Computed properties of NiCo2Ir2ZnGa2 (P4mm)

This crystal was derived from FeIr4ZnGa2 (P4/mmm) by making a 1 + 1 superlattice of Ir and Co (001) planes, then replacing Fe by Ni.

Our DFT code relaxed the cell in r2SCAN, with our DFT code's soft PAW datasets, plane waves to 500 eV, Gaussian smearing of 0.1 eV. A copy was also relaxed with the hybrid HSE06 (our DFT code) and PBEsol (our DFT code).

Computing times, on virtual CPUs of a shared AMD EPYC server
Method | k-points | One run
r2SCAN (our DFT code) | 9×9×6 | 3.5 min on 1 CPU
r2SCAN (VASP) | 9×9×6 | not given
PBEsol (our DFT code) | 9×9×6 | 2.3 min on 1 CPU
r2SCAN (our DFT code, second run) | 9×9×6 | 2.1 min on 1 CPU
HSE06 (our DFT code) | 7×7×5 | 2.5 min on 8 CPUs
HISS (our DFT code) | 7×7×5 | 4 min on 8 CPUs
PBEsol+DMFT (w2dynamics) | 10×10×8 | not given
One run is the wall time to compute the 8-atom cell from scratch, at fixed geometry with those k-points, plus any analysis of its bands, orbitals and charges, which differs between methods. DMFT's k-points and times are for primitive cells, which can have fewer atoms, and one run covers its bands and all the iterations of its loop.

r2SCAN tends to overstate a metal's moments. HSE06 tends to make a metal's bands too wide and its moments too large, so a GGA is often nearer to measurement. The density of states is a broadened average over interpolated bands, and can be 20% or more from the value at the Fermi level itself. Bulk NiCo2Ir2ZnGa2 was computed with parallel spins. At its relaxed geometry under PBEsol, one antiparallel start ends within 15 meV per magnetic atom, so the true order is left open. That test may not hold for r2SCAN, which finds much larger moments.

The crystal is tetragonal (P4mm). Its primitive cell in extended XYZ format, in Å:
8
Lattice="4.1523 0 0 0 4.1523 0 0 0 5.7854" pbc="T T T"
Ni 0 0 0.139
Zn 2.076 2.076 2.795
Ga 0 0 2.809
Ga 2.076 2.076 0.068
Co 0 2.076 1.411
Co 2.076 0 1.411
Ir 0 2.076 4.362
Ir 2.076 0 4.362

Formation energy (eV/atom): r2SCAN gives −0.205, PBEsol gives −0.202
Spin moment per atom (μB): r2SCAN gives 0.37, HSE06 gives 0.48, PBEsol gives 0.30
Volume per atom (Å³): r2SCAN gives 12.47, PBEsol gives 12.26
Density of states at E_F (states/eV per atom): r2SCAN gives 0.44, HSE06 gives 0.20, PBEsol gives 0.57

It has no band gap in r2SCAN, and the states at the Fermi level are mainly Co d and Ir d. It has none in HSE06 or HISS either. Dynamical mean-field theory (PBEsol+DMFT in w2dynamics; U = 7.3 eV and J = 0.88 eV on Co d; U = 8.5 eV and J = 0.93 eV on Ni d) describes the paramagnet at 600 K. Such results depend on U and J. The paramagnet is a Fermi liquid. It has a mass enhancement of 1.8 and no large unscreened d moment.

At 0 K, the machine-learned potential MACE-MPA-0 finds no imaginary vibration in a supercell of 64 atoms.